Crystal record: KHCl2 (R-3m)

KHCl2 was built from TlHCl2 (R-3m) by replacing Tl by K.

Method
The geometry is from r2SCAN (our DFT code, 500 eV cutoff) under symmetry constraints. Single-point runs followed with the hybrid HSE06 (VASP). Values from PBEsol (VASP) follow a separate relaxation.

Computing times, on virtual CPUs of a shared AMD EPYC server
Method | k-points | One run
r2SCAN (our DFT code) | 6×6×6 | 22 s on 1 CPU
PBEsol (VASP) | 6×6×6 | not given
mBJ (VASP) | 6×6×6 | not given
HSE06 (VASP) | 4×4×4 | not given
DD-r2SCANH+SOC (our DFT code) | 4×4×4 | 2 min on 2 CPUs
RPA@r2SCAN (VASP) | n/a | not given
HSE06+BSE (VASP) | 7×7×7 | not given
One run is the wall time to compute the 4-atom cell from scratch, at fixed geometry with those k-points, plus any analysis of its bands, orbitals and charges, which differs between methods. One run of DD-r2SCANH+SOC (our DFT code) leaves out the run for its permittivity. The time of a method with +BSE in its name includes its semilocal bands and screening, but not the run whose gap it borrows. The RPA's time for a cell covers about twenty starts of its program, on the primitive cell and several k-meshes, which count as one run.

Properties
Property | Method and value
Band gap (eV) | r2SCAN gives 6.11, HSE06 gives 6.67, PBEsol gives 5.47
Formation energy (eV/atom) | r2SCAN gives −1.408, PBEsol gives −1.305
Volume per atom (Å³) | r2SCAN gives 30.74, PBEsol gives 30.29
Mean static permittivity | r2SCAN gives 9.3, PBEsol gives 7.0
Bulk modulus (GPa) | PBEsol gives 12
Harmonic-mean electron mass (m_e) | r2SCAN gives 0.517, PBEsol gives 0.506

In r2SCAN the gap is nearly direct; the valence edge is mainly Cl p; the conduction edge is mainly K s. mBJ in the program VASP disagrees on the harmonic-mean electron mass, giving 1.387 m_e. Local-orbital PBEsol in the program GPAW disagrees on the harmonic-mean electron mass, giving 0.753 m_e. Excitons were added by the Bethe-Salpeter equation (HSE06+BSE, in VASP), on PBEsol bands moved rigidly to the gap of HSE06. In tests, such excitons' binding energies lay up to 35% above those of published calculations. The ions are held still. In a polar crystal their screening weakens the real binding, at times severalfold if it is well under 1 eV. The equation's k-mesh and limited bands can put its refractive index 5% off, or 10% near the absorption edge. HSE06's gap is often 1 to 3 eV too narrow in a wide-gap crystal, and about 1 eV in a thin film, which puts the excitons too low by as much, and an index up to 15% too high. In HSE06+BSE, the lowest direct exciton's binding energy is 1.46 eV, the lowest bright exciton's energy is 5.24 eV and the mean refractive index at 589 nm is 1.65. The binding energy counts from the smallest direct gap, and that exciton is bright. The cohesive energies that follow leave out zero-point motion and spin-orbit coupling. Auxiliary-field quantum Monte Carlo (AFQMC, in our DFT code with VASP) gives a cohesive energy of 2.86 ± 0.05 eV/atom at the r2SCAN geometry, while PBEsol gives 2.92, r2SCAN gives 2.85, Hartree-Fock gives 2.02 and the RPA on Hartree-Fock's orbitals gives 2.69.

Stability
At 0 K, r2SCAN finds no imaginary vibration at the zone centre, though BEEF-vdW in the program VASP finds it unstable, with imaginary vibration at the zone centre (down to 43i cm⁻¹). The RPA's numerical error is about 5 meV per atom in a crystal with a clear gap and 15 in one without, or at times three times that, so it doesn't resolve smaller differences. In RPA@r2SCAN (VASP), at the r2SCAN geometry, this crystal's formation energy from the elements is −1.348 eV/atom.

Structure
data_KHCl2
_symmetry_space_group_name_H-M 'R-3m'
_symmetry_Int_Tables_number 166
_cell_length_a 4.871
_cell_length_b 4.871
_cell_length_c 17.949
_cell_angle_alpha 90
_cell_angle_beta 90
_cell_angle_gamma 120
loop_
_atom_site_label
_atom_site_fract_x
_atom_site_fract_y
_atom_site_fract_z
H1 0 0 0.5
Cl1 0 0 0.4135
K1 0 0 0

K has 6 Cl at 3.16 Å.